Relaxed structures: MgCd4Zn3S8

One point defect at a time was put into MgCd4Zn3S8: S vacancy (site 5 of 8); S vacancy (site 8 of 8); Zn-on-Cd antisite (site 3 of 4). The perfect cell has 32 atoms. Its lattice was held, and the atoms relaxed.

MgCd4Zn3S8 (Cm), relaxed in HSE06:
{"group": "Cm", "cell": {"a": 27.228, "b": 4.013, "c": 6.96, "beta": 104.78}, "sites": [["Cd", "2a", 0.1256, 0, 0.7934], ["Cd", "2a", 0.1288, 0.5, 0.2948], ["Cd", "2a", 0.3724, 0, 0.7087], ["Cd", "2a", 0.496, 0, 0.4905], ["Mg", "2a", 0.4994, 0.5, 0.0045], ["S", "2a", 0.0294, 0, 0.7043], ["S", "2a", 0.0322, 0.5, 0.1908], ["S", "2a", 0.1623, 0.5, 0.6649], ["S", "2a", 0.1645, 0, 0.1617], ["S", "2a", 0.2762, 0, 0.6101], ["S", "2a", 0.2812, 0.5, 0.1125], ["S", "2a", 0.3994, 0, 0.3836], ["S", "2a", 0.4063, 0.5, 0.9248], ["Zn", "2a", 0.2514, 0.5, 0.7534], ["Zn", "2a", 0.2537, 0, 0.2506], ["Zn", "2a", 0.3711, 0.5, 0.2017]]}

MgCd4Zn3S8 (Cm), relaxed in PBEsol:
{"group": "Cm", "cell": {"a": 26.994, "b": 3.967, "c": 6.879, "beta": 104.76}, "sites": [["Cd", "2a", 0.1253, 0, 0.7926], ["Cd", "2a", 0.1293, 0.5, 0.2959], ["Cd", "2a", 0.372, 0, 0.7078], ["Cd", "2a", 0.4954, 0, 0.4888], ["Mg", "2a", 0.4992, 0.5, 0.0045], ["S", "2a", 0.0295, 0, 0.7023], ["S", "2a", 0.0331, 0.5, 0.1929], ["S", "2a", 0.163, 0.5, 0.6665], ["S", "2a", 0.1651, 0, 0.1615], ["S", "2a", 0.2758, 0, 0.6098], ["S", "2a", 0.2811, 0.5, 0.113], ["S", "2a", 0.399, 0, 0.3821], ["S", "2a", 0.4057, 0.5, 0.9254], ["Zn", "2a", 0.2517, 0.5, 0.7544], ["Zn", "2a", 0.2538, 0, 0.2507], ["Zn", "2a", 0.3707, 0.5, 0.2018]]}

MgCd4Zn3S8 (Cm), relaxed in r2SCAN+D3(BJ)-ATM:
{"group": "Cm", "cell": {"a": 27.094, "b": 3.977, "c": 6.905, "beta": 104.73}, "sites": [["Cd", "2a", 0.1251, 0, 0.7927], ["Cd", "2a", 0.1292, 0.5, 0.2957], ["Cd", "2a", 0.3721, 0, 0.7088], ["Cd", "2a", 0.4952, 0, 0.4885], ["Mg", "2a", 0.4993, 0.5, 0.0052], ["S", "2a", 0.0291, 0, 0.7041], ["S", "2a", 0.0328, 0.5, 0.1915], ["S", "2a", 0.163, 0.5, 0.6664], ["S", "2a", 0.1654, 0, 0.1615], ["S", "2a", 0.2759, 0, 0.6095], ["S", "2a", 0.2813, 0.5, 0.1121], ["S", "2a", 0.3988, 0, 0.3818], ["S", "2a", 0.4064, 0.5, 0.927], ["Zn", "2a", 0.2516, 0.5, 0.7538], ["Zn", "2a", 0.254, 0, 0.2503], ["Zn", "2a", 0.3706, 0.5, 0.2013]]}

A neutral S vacancy (site 5 of 8) in MgCd4Zn3S8 (Cm), 32-atom cell, relaxed in HSE06:
31
Lattice="0 8.0252 0 1.7802 -4.0126 -6.7282 -13.614 -2.0063 -0.0104" pbc="T T T"
S -4.371 -4.006 -5.94
S -4.442 -0.006 -5.946
S -7.785 -2.137 -5.554
S -7.78 2.135 -5.555
S -11.275 0 -5.38
Zn -2.113 -0.031 -5.367
Zn -2.062 4.046 -5.356
Zn -5.468 -2.042 -5.019
Zn -5.459 2.042 -5.022
Cd -9.455 -4.016 -4.751
Cd -8.769 0 -4.718
S -1.425 -1.998 -4.18
S -1.632 2.002 -4.17
Cd -12.324 -4.014 -3.871
Cd 0.776 2.001 -3.352
S -5.343 -2.011 -2.6
S -5.406 2.011 -2.602
S -8.639 4.015 -2.277
S -8.581 -0.007 -2.215
S -12.264 -2.068 -2.03
Cd -2.953 2.011 -1.994
S -12.262 2.061 -2.032
Cd -2.845 6.019 -2.046
Zn -6.367 4.021 -1.664
Zn -6.315 -0.01 -1.633
Cd -9.809 -2.011 -1.318
Cd -9.799 2.007 -1.32
S -2.377 0.01 -0.517
S -2.394 4.008 -0.511
Mg -0.016 4.147 -0.042
Mg -0.003 7.905 -0.029

A neutral S vacancy (site 5 of 8) in MgCd4Zn3S8 (Cm), 32-atom cell, relaxed in PBEsol:
31
Lattice="0 7.9345 0 1.7612 -3.9672 -6.6502 -13.4968 -1.9836 -0.0176" pbc="T T T"
Mg -11.72 1.917 -6.652
S -4.336 -3.96 -5.873
S -4.419 -0.006 -5.885
S -7.717 -2.13 -5.493
S -7.714 2.127 -5.495
S -11.157 -0.001 -5.305
Zn -2.113 -0.031 -5.311
Zn -2.053 4 -5.297
Zn -5.425 -2.021 -4.966
Zn -5.416 2.022 -4.972
Cd -9.407 -3.97 -4.713
Cd -8.681 0 -4.667
S -1.409 -1.974 -4.141
S -1.629 1.977 -4.133
Cd -12.231 -3.968 -3.849
Cd 0.76 1.977 -3.319
S -5.294 -1.989 -2.575
S -5.371 1.988 -2.581
S -8.56 3.971 -2.275
S -8.491 -0.009 -2.186
S -12.16 -2.059 -2.028
S -12.155 2.05 -2.031
Cd -2.935 1.989 -1.975
Cd -2.809 5.951 -2.019
Zn -6.312 3.978 -1.654
Zn -6.252 -0.012 -1.615
Cd -9.734 -1.99 -1.316
Cd -9.719 1.985 -1.318
S -2.363 0.014 -0.503
S -2.384 3.96 -0.495
Mg 0.001 4.05 0

A neutral S vacancy (site 5 of 8) in MgCd4Zn3S8 (Cm), 32-atom cell, relaxed in r2SCAN:
31
Lattice="0 7.9884 0 1.7734 -3.9942 -6.7035 -13.594 -1.9971 -0.0187" pbc="T T T"
S -4.364 -3.986 -5.921
S -4.442 -0.007 -5.93
S -7.762 -2.141 -5.532
S -7.758 2.138 -5.533
S -11.246 -0.001 -5.36
Zn -2.124 -0.034 -5.353
Zn -2.067 4.03 -5.34
Zn -5.462 -2.035 -5.005
Zn -5.451 2.036 -5.01
Cd -9.472 -3.998 -4.745
Cd -8.739 0 -4.703
S -1.424 -1.988 -4.176
S -1.644 1.991 -4.169
Cd -12.299 -3.996 -3.894
Cd 0.761 1.991 -3.345
S -5.342 -2.002 -2.596
S -5.409 2.001 -2.6
S -8.615 3.998 -2.282
S -8.554 -0.008 -2.202
S -12.252 -2.068 -2.032
Cd -2.957 2.002 -1.991
S -12.249 2.058 -2.034
Cd -2.843 5.992 -2.044
Zn -6.359 4.003 -1.664
Zn -6.304 -0.01 -1.627
Cd -9.8 -2.005 -1.318
Cd -9.788 2.001 -1.32
S -2.375 0.011 -0.504
S -2.396 3.99 -0.498
Mg -0.017 4.122 -0.031
Mg -0.001 7.877 -0.016

A neutral S vacancy (site 5 of 8) in MgCd4Zn3S8 (Cm), 32-atom cell, relaxed in r2SCAN+D3(BJ)-ATM:
31
Lattice="0 7.9542 0 1.7663 -3.9771 -6.6756 -13.5472 -1.9885 -0.0206" pbc="T T T"
Mg -11.773 1.891 -6.695
S -4.348 -3.969 -5.898
S -4.433 -0.007 -5.91
S -7.738 -2.137 -5.513
S -7.733 2.135 -5.515
S -11.204 -0.001 -5.33
Zn -2.123 -0.033 -5.333
Zn -2.061 4.012 -5.317
Zn -5.443 -2.027 -4.987
Zn -5.433 2.028 -4.992
Cd -9.456 -3.98 -4.744
Cd -8.704 0 -4.685
S -1.418 -1.978 -4.157
S -1.642 1.982 -4.152
Cd -12.267 -3.979 -3.889
Cd 0.754 1.981 -3.325
S -5.318 -1.993 -2.586
S -5.391 1.993 -2.591
S -8.586 3.981 -2.291
S -8.523 -0.008 -2.193
S -12.215 -2.067 -2.026
Cd -2.948 1.994 -1.979
S -12.212 2.056 -2.028
Cd -2.825 5.966 -2.029
Zn -6.338 3.988 -1.663
Zn -6.278 -0.011 -1.622
Cd -9.77 -2 -1.32
Cd -9.757 1.996 -1.322
S -2.36 0.013 -0.496
S -2.382 3.971 -0.489
Mg -0.008 4.089 -0.013

A neutral S vacancy (site 8 of 8) in MgCd4Zn3S8 (Cm), 32-atom cell, relaxed in HSE06:
31
Lattice="0 8.0252 0 1.7802 -4.0126 -6.7282 -13.614 -2.0063 -0.0104" pbc="T T T"
Mg -11.855 -1.971 -6.614
Mg -11.852 1.971 -6.622
S -4.375 -3.996 -5.99
S -4.358 -0.009 -5.993
Zn -2.127 -3.666 -5.596
S -7.69 -1.966 -5.622
Zn -2.113 -0.335 -5.586
S -7.639 1.968 -5.618
S -11.292 -4.015 -5.398
S -11.495 0.003 -5.236
Zn -5.425 -1.991 -5.048
Zn -5.38 1.997 -5.001
Cd -8.838 -4.023 -4.74
Cd -9 0.012 -4.708
S -1.587 -2.007 -4.074
Cd 0.228 1.995 -3.35
Cd -12.699 4.02 -3.312
S -5.39 -2.006 -2.642
S -5.165 2.009 -2.633
Cd -2.465 1.998 -2.452
S -8.551 0.023 -2.232
S -8.566 3.988 -2.241
S -12.286 -1.96 -1.924
S -12.328 1.959 -1.935
Cd -2.986 6.013 -1.89
Zn -6.267 0.049 -1.727
Zn -6.279 3.967 -1.725
Cd -9.806 -1.996 -1.392
Cd -9.869 1.993 -1.389
S -2.4 0.04 -0.539
S -2.396 3.963 -0.541

A neutral S vacancy (site 8 of 8) in MgCd4Zn3S8 (Cm), 32-atom cell, relaxed in PBEsol:
31
Lattice="0 7.9345 0 1.7612 -3.9672 -6.6502 -13.4968 -1.9836 -0.0176" pbc="T T T"
Mg -11.756 1.947 -6.558
Mg -11.759 -1.948 -6.547
S -4.346 -3.951 -5.918
S -4.322 -0.005 -5.92
S -7.615 -1.936 -5.566
S -7.566 1.939 -5.563
Zn -2.117 -3.63 -5.516
Zn -2.097 -0.32 -5.501
S -11.171 -3.971 -5.334
S -11.403 0.002 -5.156
Zn -5.374 -1.965 -4.994
Zn -5.333 1.974 -4.95
Cd -8.743 -3.977 -4.685
Cd -8.928 0.014 -4.652
S -1.569 -1.985 -4.016
Cd 0.184 1.967 -3.337
Cd -12.592 3.973 -3.286
S -5.353 -1.983 -2.615
S -5.122 1.988 -2.605
Cd -2.465 1.973 -2.442
S -8.458 0.026 -2.202
S -8.479 3.939 -2.207
S -12.179 -1.918 -1.934
S -12.228 1.914 -1.946
Cd -2.969 5.944 -1.867
Zn -6.199 0.05 -1.7
Zn -6.216 3.923 -1.697
Cd -9.725 -1.972 -1.393
Cd -9.797 1.967 -1.387
S -2.396 0.057 -0.543
S -2.391 3.899 -0.545

A neutral S vacancy (site 8 of 8) in MgCd4Zn3S8 (Cm), 32-atom cell, relaxed in r2SCAN:
31
Lattice="0 7.9884 0 1.7734 -3.9942 -6.7035 -13.594 -1.9971 -0.0187" pbc="T T T"
Mg -11.846 -1.965 -6.593
Mg -11.843 1.964 -6.602
S -4.369 -3.978 -5.969
S -4.349 -0.007 -5.971
Zn -2.135 -3.64 -5.581
S -7.663 -1.952 -5.609
Zn -2.119 -0.342 -5.57
S -7.61 1.955 -5.606
S -11.264 -3.997 -5.378
S -11.483 0.002 -5.215
Zn -5.414 -1.98 -5.034
Zn -5.37 1.987 -4.986
Cd -8.811 -4.005 -4.725
Cd -8.989 0.014 -4.695
S -1.591 -1.998 -4.061
Cd 0.187 1.983 -3.362
Cd -12.688 4.002 -3.306
S -5.39 -1.997 -2.638
S -5.163 2.001 -2.627
Cd -2.471 1.987 -2.476
S -8.519 0.026 -2.224
S -8.539 3.967 -2.228
S -12.274 -1.937 -1.927
S -12.322 1.937 -1.94
Cd -2.99 5.984 -1.878
Zn -6.251 0.049 -1.721
Zn -6.267 3.95 -1.717
Cd -9.796 -1.985 -1.401
Cd -9.868 1.981 -1.396
S -2.403 0.051 -0.533
S -2.399 3.932 -0.535

A neutral S vacancy (site 8 of 8) in MgCd4Zn3S8 (Cm), 32-atom cell, relaxed in r2SCAN+D3(BJ)-ATM:
31
Lattice="0 7.9542 0 1.7663 -3.9771 -6.6756 -13.5472 -1.9885 -0.0206" pbc="T T T"
Mg -11.805 -1.961 -6.575
Mg -11.801 1.961 -6.585
S -4.352 -3.964 -5.939
S -4.33 -0.004 -5.94
S -7.633 -1.942 -5.589
S -7.586 1.945 -5.586
Zn -2.122 -3.638 -5.541
Zn -2.103 -0.323 -5.525
S -11.22 -3.98 -5.358
S -11.447 0.003 -5.204
Zn -5.391 -1.971 -5.011
Zn -5.353 1.978 -4.967
Cd -8.777 -3.987 -4.704
Cd -8.963 0.014 -4.676
S -1.583 -1.99 -4.033
Cd 0.167 1.974 -3.381
Cd -12.642 3.985 -3.293
S -5.37 -1.99 -2.624
S -5.147 1.993 -2.613
Cd -2.478 1.979 -2.481
S -8.485 0.026 -2.215
S -8.51 3.949 -2.215
S -12.237 -1.915 -1.934
S -12.285 1.915 -1.947
Cd -2.977 5.957 -1.861
Zn -6.225 0.047 -1.706
Zn -6.244 3.934 -1.702
Cd -9.77 -1.973 -1.402
Cd -9.842 1.969 -1.395
S -2.394 0.06 -0.532
S -2.39 3.904 -0.533

A neutral Zn-on-Cd antisite (site 3 of 4) in MgCd4Zn3S8 (Cm), 32-atom cell, relaxed in HSE06:
32
Lattice="0 8.0252 0 1.7802 -4.0126 -6.7282 -13.614 -2.0063 -0.0104" pbc="T T T"
Mg -11.822 -2.03 -6.685
Mg -11.816 2.03 -6.685
S -4.384 -4.011 -5.975
S -4.44 -0.001 -5.992
S -7.723 -2.104 -5.607
S -7.724 2.104 -5.608
S -11.295 -0.001 -5.452
S -11.131 -4.012 -5.411
Zn -2.125 -0.004 -5.384
Zn -2.088 4.017 -5.372
Zn -5.423 -2.024 -5.046
Zn -5.423 2.024 -5.05
Cd -8.848 0 -4.754
Zn -8.825 -4.012 -4.747
S -1.618 -2.001 -4.153
S -1.655 2.001 -4.156
Cd 0.845 -2.004 -3.453
Cd 0.788 2.003 -3.431
S -5.382 -2.008 -2.624
S -5.404 2.008 -2.63
S -8.63 4.013 -2.393
S -8.588 -0.001 -2.26
S -12.283 -2.007 -2.002
S -12.288 2.006 -2.004
Cd -2.957 2.009 -1.96
Cd -2.923 6.017 -1.952
Zn -6.324 -0.003 -1.664
Zn -6.369 4.015 -1.699
Cd -9.818 -2.011 -1.395
Cd -9.819 2.011 -1.395
S -2.391 0.011 -0.494
S -2.402 4.002 -0.488

A neutral Zn-on-Cd antisite (site 3 of 4) in MgCd4Zn3S8 (Cm), 32-atom cell, relaxed in PBEsol:
32
Lattice="0 7.9345 0 1.7612 -3.9672 -6.6502 -13.4968 -1.9836 -0.0176" pbc="T T T"
Mg -11.728 -2.012 -6.612
Mg -11.722 2.011 -6.611
S -4.352 -3.965 -5.906
S -4.41 -0.001 -5.924
S -7.647 -2.085 -5.545
S -7.648 2.086 -5.546
S -11.182 -0.001 -5.382
S -11.005 -3.966 -5.338
Zn -2.125 -0.004 -5.325
Zn -2.085 3.971 -5.311
Zn -5.378 -2.001 -4.991
Zn -5.378 2.001 -4.996
Zn -8.734 -3.967 -4.688
Cd -8.76 0 -4.699
S -1.612 -1.977 -4.117
S -1.652 1.977 -4.119
Cd 0.828 -1.981 -3.429
Cd 0.767 1.98 -3.402
S -5.345 -1.986 -2.599
S -5.37 1.986 -2.605
S -8.543 3.968 -2.366
S -8.501 -0.001 -2.228
S -12.173 -1.985 -1.998
S -12.178 1.984 -2
Cd -2.944 1.986 -1.945
Cd -2.906 5.948 -1.938
Zn -6.312 3.97 -1.677
Zn -6.264 -0.003 -1.643
Cd -9.738 -1.99 -1.387
Cd -9.74 1.99 -1.387
S -2.388 0.011 -0.486
S -2.399 3.957 -0.479

A neutral Zn-on-Cd antisite (site 3 of 4) in MgCd4Zn3S8 (Cm), 32-atom cell, relaxed in r2SCAN:
32
Lattice="0 7.9884 0 1.7734 -3.9942 -6.7035 -13.594 -1.9971 -0.0187" pbc="T T T"
Mg -11.808 -2.023 -6.663
Mg -11.801 2.023 -6.662
S -4.379 -3.992 -5.958
S -4.44 -0.001 -5.978
S -7.7 -2.102 -5.589
S -7.701 2.102 -5.59
S -11.091 -3.993 -5.391
S -11.271 -0.001 -5.434
Zn -2.139 -0.005 -5.371
Zn -2.098 3.999 -5.357
Zn -5.416 -2.016 -5.033
Zn -5.416 2.016 -5.038
Zn -8.799 -3.994 -4.731
Cd -8.826 0 -4.739
S -1.63 -1.991 -4.15
S -1.67 1.991 -4.155
Cd 0.833 -1.995 -3.455
Cd 0.769 1.994 -3.428
S -5.382 -1.999 -2.621
S -5.407 1.999 -2.628
S -8.607 3.994 -2.394
S -8.562 -0.001 -2.248
S -12.27 -1.998 -2.003
S -12.276 1.997 -2.006
Cd -2.963 2 -1.955
Cd -2.925 5.989 -1.945
Zn -6.313 -0.003 -1.66
Zn -6.362 3.997 -1.698
Cd -9.81 -2.004 -1.398
Cd -9.812 2.004 -1.398
S -2.389 0.012 -0.479
S -2.401 3.983 -0.473

A neutral Zn-on-Cd antisite (site 3 of 4) in MgCd4Zn3S8 (Cm), 32-atom cell, relaxed in r2SCAN+D3(BJ)-ATM:
32
Lattice="0 7.9542 0 1.7663 -3.9771 -6.6756 -13.5472 -1.9885 -0.0206" pbc="T T T"
Mg -11.769 -2.015 -6.636
Mg -11.761 2.015 -6.636
S -4.427 -0.001 -5.955
S -4.365 -3.975 -5.934
S -7.671 -2.093 -5.567
S -7.673 2.094 -5.569
S -11.049 -3.976 -5.371
S -11.23 -0.001 -5.414
Zn -2.136 -0.005 -5.349
Zn -2.093 3.982 -5.334
Zn -5.396 -2.007 -5.013
Zn -5.396 2.008 -5.018
Zn -8.767 -3.976 -4.713
Cd -8.795 0 -4.72
S -1.627 -1.982 -4.133
S -1.668 1.982 -4.138
Cd 0.827 -1.986 -3.447
Cd 0.762 1.985 -3.417
S -5.363 -1.991 -2.611
S -5.389 1.991 -2.618
S -8.576 3.977 -2.385
S -8.532 -0.001 -2.238
S -12.231 -1.99 -1.998
S -12.237 1.989 -2.001
Cd -2.954 1.991 -1.946
Cd -2.914 5.963 -1.935
Zn -6.29 -0.003 -1.653
Zn -6.339 3.98 -1.691
Cd -9.78 -1.996 -1.395
Cd -9.783 1.996 -1.395
S -2.378 0.012 -0.474
S -2.391 3.965 -0.468
